Relaxed structures: GeSi2N4

In GeSi2N4, one N atom in 16 (site 4 of 4) was replaced by C or O. All runs used one cell of 28 atoms, in which the atoms and the lattice relaxed.

C substituting for N (site 4 of 4) in GeSi2N4 (P21/m), 1 in 16, spin-polarized, relaxed in LDA (VASP):
28
Lattice="0 -5.9376 0 7.7465 0 -0.0033 -3.8762 2.9688 6.7261" pbc="T T T"
N 5.299 -5.193 0.125
N 5.299 -2.229 0.125
Ge 5.298 -3.711 1.153
Ge 5.264 -0.742 1.161
Si 2.239 -3.711 1.611
Si 2.235 -0.742 1.61
N 1.41 -2.228 2.053
N 1.41 0.743 2.053
N 3.845 -3.711 2.244
N -0.98 -0.742 2.235
N -0.978 -3.711 2.267
N 3.819 -0.742 2.287
Si -0.196 -2.221 2.739
Si -0.196 0.736 2.739
Si 4.117 -3.711 3.941
Si 4.056 -0.742 4.001
N 0.027 -2.198 4.449
N 4.89 -2.218 4.436
N 0.027 0.713 4.449
N 4.89 0.734 4.436
C 2.466 -3.711 4.66
N 2.468 -0.742 4.711
Si 1.616 -2.195 5.13
Si 1.616 0.711 5.13
Ge -1.412 -2.221 5.573
Ge -1.412 0.737 5.573
N -1.479 -0.742 6.617
N -1.453 2.227 6.614

O substituting for N (site 4 of 4) in GeSi2N4 (P21/m), 1 in 16, relaxed in LDA (VASP):
28
Lattice="0 -5.9328 0 7.7036 0 0.0133 -3.8406 2.9664 6.7557" pbc="T T T"
N 5.315 -5.193 0.113
N 5.315 -2.223 0.113
Ge 5.252 -3.708 1.174
Ge 5.267 -0.742 1.162
Si 2.212 -3.708 1.608
Si 2.223 -0.742 1.608
N 1.397 -2.224 2.047
N 1.397 0.741 2.047
N -0.986 -3.708 2.299
N 3.786 -3.708 2.312
N -0.984 -0.742 2.297
N 3.816 -0.742 2.283
Si -0.188 -2.226 2.759
Si -0.188 0.743 2.759
Si 4.085 -3.708 3.987
Si 4.055 -0.742 3.991
N 0.059 -2.235 4.47
N 4.819 -2.231 4.51
N 4.819 0.748 4.51
N 0.059 0.751 4.47
O 2.467 -3.708 4.721
N 2.473 -0.742 4.693
Si 1.618 -2.163 5.167
Si 1.618 0.68 5.167
Ge -1.392 -2.222 5.602
Ge -1.392 0.739 5.602
N -1.431 2.225 6.643
N -1.409 -0.742 6.653
